Monoclinic Zn4PbGeO8 from first principles

This crystal was built from Zn4SnGeO8 (C2/m; itself made from Zn2SnO4 by substitution) by replacing Sn by Pb.

VASP relaxed the cell in HSE06, with PBE PAW potentials (O, Zn, Ge_d, Pb_d), a 520 eV cutoff, Gaussian smearing of 0.02 eV, 25% exact exchange screened at 0.2 1/Å, and energies, forces and stresses corrected to twice the k-points along each axis by r2SCAN's change. A copy was also relaxed with r2SCAN (VASP) and the machine-learned potential SevenNet-l3i5+D3(BJ).

Computing times, on virtual CPUs of a shared Intel Xeon server
Method | k-points | One run
HSE06 (VASP) | 2×2×2 | 7 min on 6 CPUs
r2SCAN (VASP) | 5×5×5 | 3.6 min on 12 CPUs
mBJ (VASP) | 5×5×5 | 3.5 min on 4 CPUs
SevenNet-l3i5+D3(BJ) | n/a | 1 s on 1 CPU
One run is the wall time to compute the 14-atom cell from scratch, at fixed geometry with those k-points, plus any analysis of its bands, orbitals and charges, which differs between methods. Semilocal runs correct the energies, forces and stresses of HSE06 (VASP) for a coarse k-mesh, and a single run's time leaves them out.

Spin-orbit coupling is left out of the properties listed below, though the crystal holds Pb. Optical values are for the mean permittivity over polarisations, from direct transitions, broadened by 0.1 eV or more, and lack excitons, local fields and phonons. They have a k-mesh of their own (8×8×8), which can leave them a few per cent off. For HSE06 they come from its own bands, often on a coarser mesh. The onset of absorption is not the band gap. In tests on known crystals, it was typically 23% too low in PBEsol and 8% too low in r2SCAN, but 9% too high with the hybrid HSE06. In tests on transparent crystals, the index at 589 nm was typically 11% too high in PBEsol and 6% too high in r2SCAN, and 3 or 4% off with the hybrid HSE06. The HSE06 k-mesh is coarse, which can put its gap about 0.1 eV off.

The crystal is monoclinic, C2/m (No. 12), with a = 10.587 Å, b = 5.993 Å, c = 6.202 Å, β = 125.6°. Its sites are O 4i (0.7203, 0, 0.228), 4i (0.2589, 0, 0.284), 8j (0.0005, 0.272, 0.227); Zn 4i (0.8594, 0, 0.103), 4f (1/4, 1/4, 1/2); Ge 2b (0, 1/2, 0); Pb 2d (0, 1/2, 1/2).

At 0 K, SevenNet-l3i5+D3(BJ) finds no imaginary vibration at the zone centre.

Property | HSE06 | r2SCAN | SevenNet-l3i5+D3(BJ)
Band gap (eV) | 2.28 | 0.93 | n/a
Formation energy (eV/atom) | −1.410 | −1.536 | −1.365
Volume per atom (Å³) | 11.42 | 11.41 | 11.64
Onset of strong absorption (10 per μm), in eV | 4.31 | 3.10 | n/a
Reflectance at 589 nm (%) | 10.7 | 15.7 | n/a
Refractive index at 589 nm | 1.97 | 2.30 | n/a

In HSE06 the gap is direct; the valence edge is mainly O p.